Relaxed structures: Mg4Au3As

In Mg4Au3As, one Au atom in 12 (14-fold site) was replaced by Zn, Ag or Cd. All runs used one cell of 32 atoms, in which the atoms and the lattice relaxed.

Mg4Au3As (R-3m), relaxed in r2SCAN:
{"group": "R-3m", "cell": {"a": 4.632, "c": 23.346}, "sites": [["As", "3b", 0, 0, 0.5], ["Au", "3a", 0, 0, 0], ["Au", "6c", 0, 0, 0.2588], ["Mg", "6c", 0, 0, 0.1224], ["Mg", "6c", 0, 0, 0.3765]]}

Mg4Au3As (R-3m), relaxed in r2SCAN+SOC:
{"group": "R-3m", "cell": {"a": 4.623, "c": 23.274}, "sites": [["As", "3b", 0, 0, 0.5], ["Au", "3a", 0, 0, 0], ["Au", "6c", 0, 0, 0.2586], ["Mg", "6c", 0, 0, 0.1224], ["Mg", "6c", 0, 0, 0.3763]]}

Mg4Au3As (R-3m), relaxed in HSE12s:
{"group": "R-3m", "cell": {"a": 4.652, "c": 23.398}, "sites": [["As", "3b", 0, 0, 0.5], ["Au", "3a", 0, 0, 0], ["Au", "6c", 0, 0, 0.2588], ["Mg", "6c", 0, 0, 0.1225], ["Mg", "6c", 0, 0, 0.3764]]}

Mg4Au3As (R-3m), relaxed in HSE06:
{"group": "R-3m", "cell": {"a": 4.655, "c": 23.307}, "sites": [["As", "3b", 0, 0, 0.5], ["Au", "3a", 0, 0, 0], ["Au", "6c", 0, 0, 0.2579], ["Mg", "6c", 0, 0, 0.1227], ["Mg", "6c", 0, 0, 0.3762]]}

Zn substituting for Au (14-fold site) in Mg4Au3As (R-3m), 1 in 12, relaxed in r2SCAN:
{"group": "R3m", "cell": {"a": 9.221, "c": 23.756}, "sites": [["As", "3a", 0, 0, 0.502], ["As", "9b", 0.1685, 0.3369, 0.8349], ["Au", "3a", 0, 0, 0.0002], ["Au", "3a", 0, 0, 0.7374], ["Au", "9b", 0.002, 0.501, 0.2604], ["Au", "9b", 0.0043, 0.5021, 0.7381], ["Au", "9b", 0.0187, 0.5094, 0.9972], ["Mg", "3a", 0, 0, 0.1197], ["Mg", "3a", 0, 0, 0.3856], ["Mg", "3a", 0, 0, 0.6241], ["Mg", "3a", 0, 0, 0.8781], ["Mg", "9b", 0.0033, 0.5016, 0.3757], ["Mg", "9b", 0.0073, 0.5036, 0.6225], ["Mg", "9b", 0.1671, 0.3343, 0.211], ["Mg", "9b", 0.1685, 0.3369, 0.454], ["Zn", "3a", 0, 0, 0.2713]]}

Zn substituting for Au (14-fold site) in Mg4Au3As (R-3m), 1 in 12, relaxed in PBEsol:
{"group": "R3m", "cell": {"a": 9.256, "c": 23.011}, "sites": [["As", "3a", 0, 0, 0.5013], ["As", "9b", 0.169, 0.3379, 0.8346], ["Au", "3a", 0, 0, 0.0004], ["Au", "3a", 0, 0, 0.7431], ["Au", "9b", 0.0005, 0.5002, 0.2545], ["Au", "9b", 0.0027, 0.5013, 0.7449], ["Au", "9b", 0.0124, 0.5062, 0.9976], ["Mg", "3a", 0, 0, 0.1219], ["Mg", "3a", 0, 0, 0.3805], ["Mg", "3a", 0, 0, 0.6254], ["Mg", "3a", 0, 0, 0.8762], ["Mg", "9b", 0.0026, 0.5013, 0.3745], ["Mg", "9b", 0.0063, 0.5031, 0.6252], ["Mg", "9b", 0.1676, 0.3353, 0.2095], ["Mg", "9b", 0.1681, 0.3362, 0.4555], ["Zn", "3a", 0, 0, 0.2626]]}

Zn substituting for Au (14-fold site) in Mg4Au3As (R-3m), 1 in 12, relaxed in r2SCAN+SOC:
{"group": "R3m", "cell": {"a": 9.202, "c": 23.699}, "sites": [["As", "3a", 0, 0, 0.002], ["As", "9b", 0.1687, 0.3374, 0.3349], ["Au", "3a", 0, 0, 0.2371], ["Au", "3a", 0, 0, 0.5003], ["Au", "9b", 0.0016, 0.5008, 0.7602], ["Au", "9b", 0.0041, 0.502, 0.2383], ["Au", "9b", 0.0183, 0.5091, 0.4972], ["Mg", "3a", 0, 0, 0.124], ["Mg", "3a", 0, 0, 0.3781], ["Mg", "3a", 0, 0, 0.6196], ["Mg", "3a", 0, 0, 0.8855], ["Mg", "9b", 0.0032, 0.5016, 0.8756], ["Mg", "9b", 0.0074, 0.5037, 0.1228], ["Mg", "9b", 0.1674, 0.3347, 0.711], ["Mg", "9b", 0.1687, 0.3374, 0.954], ["Zn", "3a", 0, 0, 0.7713]]}

Zn substituting for Au (14-fold site) in Mg4Au3As (R-3m), 1 in 12, relaxed in HSE06:
{"group": "R3m", "cell": {"a": 9.282, "c": 23.589}, "sites": [["As", "3a", 0, 0, 0.9979], ["As", "9b", 0.0039, 0.5019, 0.9987], ["Au", "3a", 0, 0, 0.4995], ["Au", "3a", 0, 0, 0.7614], ["Au", "9b", 0.1673, 0.3346, 0.5746], ["Au", "9b", 0.1685, 0.337, 0.0936], ["Au", "9b", 0.1749, 0.3498, 0.8359], ["Mg", "3a", 0, 0, 0.1154], ["Mg", "3a", 0, 0, 0.3795], ["Mg", "3a", 0, 0, 0.6226], ["Mg", "3a", 0, 0, 0.8758], ["Mg", "9b", 0.0016, 0.5008, 0.623], ["Mg", "9b", 0.0034, 0.5017, 0.3787], ["Mg", "9b", 0.1681, 0.3363, 0.4578], ["Mg", "9b", 0.1706, 0.3412, 0.2101], ["Zn", "3a", 0, 0, 0.2312]]}

Ag substituting for Au (14-fold site) in Mg4Au3As (R-3m), 1 in 12, relaxed in r2SCAN:
{"group": "R3m", "cell": {"a": 9.277, "c": 23.286}, "sites": [["Ag", "3a", 0, 0, 0.2432], ["As", "3a", 0, 0, 0.0013], ["As", "9b", 0.0084, 0.5042, 0.9976], ["Au", "3a", 0, 0, 0.5013], ["Au", "3a", 0, 0, 0.7587], ["Au", "9b", 0.0003, 0.5001, 0.7576], ["Au", "9b", 0.0008, 0.5004, 0.2413], ["Au", "9b", 0.1689, 0.3377, 0.8348], ["Mg", "3a", 0, 0, 0.1234], ["Mg", "3a", 0, 0, 0.3799], ["Mg", "3a", 0, 0, 0.6238], ["Mg", "3a", 0, 0, 0.876], ["Mg", "9b", 0.0039, 0.502, 0.3779], ["Mg", "9b", 0.0079, 0.504, 0.6232], ["Mg", "9b", 0.1671, 0.3342, 0.4565], ["Mg", "9b", 0.168, 0.336, 0.2086]]}

Ag substituting for Au (14-fold site) in Mg4Au3As (R-3m), 1 in 12, relaxed in PBEsol:
{"group": "R3m", "cell": {"a": 9.268, "c": 22.962}, "sites": [["Ag", "3a", 0, 0, 0.7542], ["As", "3a", 0, 0, 0.9986], ["As", "9b", 0.1706, 0.3412, 0.3354], ["Au", "3a", 0, 0, 0.2435], ["Au", "3a", 0, 0, 0.4984], ["Au", "9b", 0.0032, 0.5016, 0.4989], ["Au", "9b", 0.1671, 0.3341, 0.5791], ["Au", "9b", 0.1675, 0.3351, 0.0888], ["Mg", "3a", 0, 0, 0.1244], ["Mg", "3a", 0, 0, 0.3753], ["Mg", "3a", 0, 0, 0.6204], ["Mg", "3a", 0, 0, 0.8755], ["Mg", "9b", 0.0004, 0.5002, 0.8757], ["Mg", "9b", 0.002, 0.501, 0.1259], ["Mg", "9b", 0.1686, 0.3371, 0.9562], ["Mg", "9b", 0.1699, 0.3399, 0.71]]}

Ag substituting for Au (14-fold site) in Mg4Au3As (R-3m), 1 in 12, relaxed in r2SCAN+SOC:
{"group": "R3m", "cell": {"a": 9.259, "c": 23.219}, "sites": [["Ag", "3a", 0, 0, 0.7561], ["As", "3a", 0, 0, 0.9983], ["As", "9b", 0.1713, 0.3426, 0.3359], ["Au", "3a", 0, 0, 0.2407], ["Au", "3a", 0, 0, 0.4984], ["Au", "9b", 0.0036, 0.5018, 0.4986], ["Au", "9b", 0.1671, 0.3342, 0.5761], ["Au", "9b", 0.1674, 0.3347, 0.092], ["Mg", "3a", 0, 0, 0.1237], ["Mg", "3a", 0, 0, 0.3761], ["Mg", "3a", 0, 0, 0.6197], ["Mg", "3a", 0, 0, 0.8761], ["Mg", "9b", 0.0005, 0.5002, 0.8768], ["Mg", "9b", 0.0025, 0.5013, 0.1251], ["Mg", "9b", 0.169, 0.338, 0.9555], ["Mg", "9b", 0.1711, 0.3422, 0.7102]]}

Ag substituting for Au (14-fold site) in Mg4Au3As (R-3m), 1 in 12, relaxed in HSE06:
{"group": "R3m", "cell": {"a": 9.322, "c": 23.278}, "sites": [["Ag", "3a", 0, 0, 0.2445], ["As", "3a", 0, 0, 0.0018], ["As", "9b", 0.0083, 0.5041, 0.9975], ["Au", "3a", 0, 0, 0.5013], ["Au", "3a", 0, 0, 0.7593], ["Au", "9b", 0.0009, 0.5004, 0.7568], ["Au", "9b", 0.0013, 0.5007, 0.2417], ["Au", "9b", 0.1682, 0.3365, 0.8345], ["Mg", "3a", 0, 0, 0.124], ["Mg", "3a", 0, 0, 0.3798], ["Mg", "3a", 0, 0, 0.6239], ["Mg", "3a", 0, 0, 0.8766], ["Mg", "9b", 0.0046, 0.5023, 0.3776], ["Mg", "9b", 0.0083, 0.5041, 0.6233], ["Mg", "9b", 0.1669, 0.3338, 0.4565], ["Mg", "9b", 0.1679, 0.3358, 0.2082]]}

Cd substituting for Au (14-fold site) in Mg4Au3As (R-3m), 1 in 12, relaxed in r2SCAN (doubtful):
{"group": "R3m", "cell": {"a": 9.27, "c": 23.675}, "sites": [["As", "3a", 0, 0, 0.9995], ["As", "9b", 0.1695, 0.3391, 0.3355], ["Au", "3a", 0, 0, 0.2406], ["Au", "3a", 0, 0, 0.5005], ["Au", "9b", 0.0021, 0.501, 0.2389], ["Au", "9b", 0.0023, 0.5012, 0.7615], ["Au", "9b", 0.0109, 0.5054, 0.4975], ["Cd", "3a", 0, 0, 0.7605], ["Mg", "3a", 0, 0, 0.1257], ["Mg", "3a", 0, 0, 0.3775], ["Mg", "3a", 0, 0, 0.6194], ["Mg", "3a", 0, 0, 0.8818], ["Mg", "9b", 0.003, 0.5015, 0.8772], ["Mg", "9b", 0.0112, 0.5056, 0.1239], ["Mg", "9b", 0.1684, 0.3368, 0.9536], ["Mg", "9b", 0.1731, 0.3461, 0.7101]]}

Cd substituting for Au (14-fold site) in Mg4Au3As (R-3m), 1 in 12, relaxed in PBEsol:
{"group": "R3m", "cell": {"a": 9.296, "c": 23.018}, "sites": [["As", "3a", 0, 0, 0.5001], ["As", "9b", 0.1699, 0.3397, 0.8349], ["Au", "3a", 0, 0, 0.7449], ["Au", "3a", 0, 0, 0.9999], ["Au", "9b", 0, 0.5, 0.255], ["Au", "9b", 0.0015, 0.5007, 0.7454], ["Au", "9b", 0.0085, 0.5042, 0.9978], ["Cd", "3a", 0, 0, 0.2568], ["Mg", "3a", 0, 0, 0.1201], ["Mg", "3a", 0, 0, 0.38], ["Mg", "3a", 0, 0, 0.6261], ["Mg", "3a", 0, 0, 0.8756], ["Mg", "9b", 0.0028, 0.5014, 0.3751], ["Mg", "9b", 0.0102, 0.5051, 0.6262], ["Mg", "9b", 0.1685, 0.337, 0.4555], ["Mg", "9b", 0.172, 0.3439, 0.2089]]}

Cd substituting for Au (14-fold site) in Mg4Au3As (R-3m), 1 in 12, relaxed in r2SCAN+SOC:
{"group": "R3m", "cell": {"a": 9.251, "c": 23.612}, "sites": [["As", "3a", 0, 0, 0.9992], ["As", "9b", 0.17, 0.34, 0.3357], ["Au", "3a", 0, 0, 0.2406], ["Au", "3a", 0, 0, 0.5003], ["Au", "9b", 0.0017, 0.5009, 0.2392], ["Au", "9b", 0.0019, 0.501, 0.7613], ["Au", "9b", 0.0101, 0.505, 0.4976], ["Cd", "3a", 0, 0, 0.76], ["Mg", "3a", 0, 0, 0.1256], ["Mg", "3a", 0, 0, 0.3774], ["Mg", "3a", 0, 0, 0.6191], ["Mg", "3a", 0, 0, 0.8813], ["Mg", "9b", 0.0028, 0.5014, 0.8771], ["Mg", "9b", 0.011, 0.5055, 0.1242], ["Mg", "9b", 0.1686, 0.3372, 0.9536], ["Mg", "9b", 0.1734, 0.3469, 0.7101]]}

Cd substituting for Au (14-fold site) in Mg4Au3As (R-3m), 1 in 12, relaxed in HSE12s:
{"group": "R3m", "cell": {"a": 9.32, "c": 23.668}, "sites": [["As", "3a", 0, 0, 0.0005], ["As", "9b", 0.0058, 0.5029, 0.998], ["Au", "3a", 0, 0, 0.4995], ["Au", "3a", 0, 0, 0.759], ["Au", "9b", 0.1676, 0.3351, 0.0942], ["Au", "9b", 0.1678, 0.3356, 0.5722], ["Au", "9b", 0.1716, 0.3431, 0.8355], ["Cd", "3a", 0, 0, 0.2401], ["Mg", "3a", 0, 0, 0.1182], ["Mg", "3a", 0, 0, 0.3804], ["Mg", "3a", 0, 0, 0.6228], ["Mg", "3a", 0, 0, 0.8744], ["Mg", "9b", 0.0033, 0.5017, 0.3792], ["Mg", "9b", 0.0128, 0.5064, 0.6236], ["Mg", "9b", 0.1681, 0.3361, 0.4561], ["Mg", "9b", 0.1725, 0.345, 0.2095]]}

Cd substituting for Au (14-fold site) in Mg4Au3As (R-3m), 1 in 12, relaxed in HSE06:
{"group": "R3m", "cell": {"a": 9.326, "c": 23.547}, "sites": [["As", "3a", 0, 0, 0.4997], ["As", "9b", 0.1696, 0.3392, 0.8353], ["Au", "3a", 0, 0, 0.0004], ["Au", "3a", 0, 0, 0.7412], ["Au", "9b", 0.0015, 0.5007, 0.2598], ["Au", "9b", 0.0018, 0.5009, 0.7405], ["Au", "9b", 0.0096, 0.5048, 0.9977], ["Cd", "3a", 0, 0, 0.2597], ["Mg", "3a", 0, 0, 0.1197], ["Mg", "3a", 0, 0, 0.3816], ["Mg", "3a", 0, 0, 0.6254], ["Mg", "3a", 0, 0, 0.8769], ["Mg", "9b", 0.0028, 0.5014, 0.3768], ["Mg", "9b", 0.0113, 0.5057, 0.6244], ["Mg", "9b", 0.1686, 0.3372, 0.4544], ["Mg", "9b", 0.1727, 0.3455, 0.2095]]}
